Relaxed structures: La4PSbAs2

Biaxial strain was applied to La4PSbAs2 in the (001) plane. Positive strain is tensile. Indices refer to the conventional cell of the ordered crystal (Cmmm). The atoms and the rest of the lattice relaxed, so that the only stress is the imposed one.

La4PSbAs2 (Cmmm), -0.75% biaxial strain in the (001) plane, relaxed in r2SCAN (VASP):
{"group": "Cmmm", "cell": {"a": 8.791, "b": 12.414, "c": 4.439}, "sites": [["As", "4e", 0.25, 0.25, 0], ["La", "4g", 0.237, 0, 0], ["La", "4j", 0, 0.2432, 0.5], ["P", "2d", 0, 0, 0.5], ["Sb", "2c", 0, 0.5, 0.5]]}

La4PSbAs2 (Cmmm), -0.75% biaxial strain in the (001) plane, relaxed in PBEsol (VASP):
{"group": "Cmmm", "cell": {"a": 8.665, "b": 12.228, "c": 4.371}, "sites": [["As", "4e", 0.25, 0.25, 0], ["La", "4g", 0.2362, 0, 0], ["La", "4j", 0, 0.2429, 0.5], ["P", "2d", 0, 0, 0.5], ["Sb", "2c", 0, 0.5, 0.5]]}

La4PSbAs2 (Cmmm), -1.5% biaxial strain in the (001) plane, relaxed in r2SCAN (VASP):
{"group": "Cmmm", "cell": {"a": 8.725, "b": 12.32, "c": 4.463}, "sites": [["As", "4e", 0.25, 0.25, 0], ["La", "4g", 0.2372, 0, 0], ["La", "4j", 0, 0.2429, 0.5], ["P", "2d", 0, 0, 0.5], ["Sb", "2c", 0, 0.5, 0.5]]}

La4PSbAs2 (Cmmm), -1.5% biaxial strain in the (001) plane, relaxed in PBEsol (VASP):
{"group": "Cmmm", "cell": {"a": 8.599, "b": 12.136, "c": 4.396}, "sites": [["As", "4e", 0.25, 0.25, 0], ["La", "4g", 0.2364, 0, 0], ["La", "4j", 0, 0.2426, 0.5], ["P", "2d", 0, 0, 0.5], ["Sb", "2c", 0, 0.5, 0.5]]}

La4PSbAs2 (Cmmm), -2.25% biaxial strain in the (001) plane, relaxed in r2SCAN (VASP):
{"group": "Cmmm", "cell": {"a": 8.659, "b": 12.226, "c": 4.487}, "sites": [["As", "4e", 0.25, 0.25, 0], ["La", "4g", 0.2374, 0, 0], ["La", "4j", 0, 0.2427, 0.5], ["P", "2d", 0, 0, 0.5], ["Sb", "2c", 0, 0.5, 0.5]]}

La4PSbAs2 (Cmmm), -2.25% biaxial strain in the (001) plane, relaxed in PBEsol (VASP):
{"group": "Cmmm", "cell": {"a": 8.534, "b": 12.044, "c": 4.421}, "sites": [["As", "4e", 0.25, 0.25, 0], ["La", "4g", 0.2366, 0, 0], ["La", "4j", 0, 0.2424, 0.5], ["P", "2d", 0, 0, 0.5], ["Sb", "2c", 0, 0.5, 0.5]]}

La4PSbAs2 (Cmmm), -2.25% biaxial strain in the (001) plane, other dimensions held, relaxed in r2SCAN (VASP):
{"group": "Cmmm", "cell": {"a": 8.659, "b": 12.226, "c": 4.415}, "sites": [["As", "4e", 0.25, 0.25, 0], ["La", "4g", 0.2369, 0, 0], ["La", "4j", 0, 0.2429, 0.5], ["P", "2d", 0, 0, 0.5], ["Sb", "2c", 0, 0.5, 0.5]]}

La4PSbAs2 (Cmmm), -2.25% biaxial strain in the (001) plane, other dimensions held, relaxed in PBEsol (VASP):
{"group": "Cmmm", "cell": {"a": 8.534, "b": 12.044, "c": 4.346}, "sites": [["As", "4e", 0.25, 0.25, 0], ["La", "4g", 0.2362, 0, 0], ["La", "4j", 0, 0.2427, 0.5], ["P", "2d", 0, 0, 0.5], ["Sb", "2c", 0, 0.5, 0.5]]}
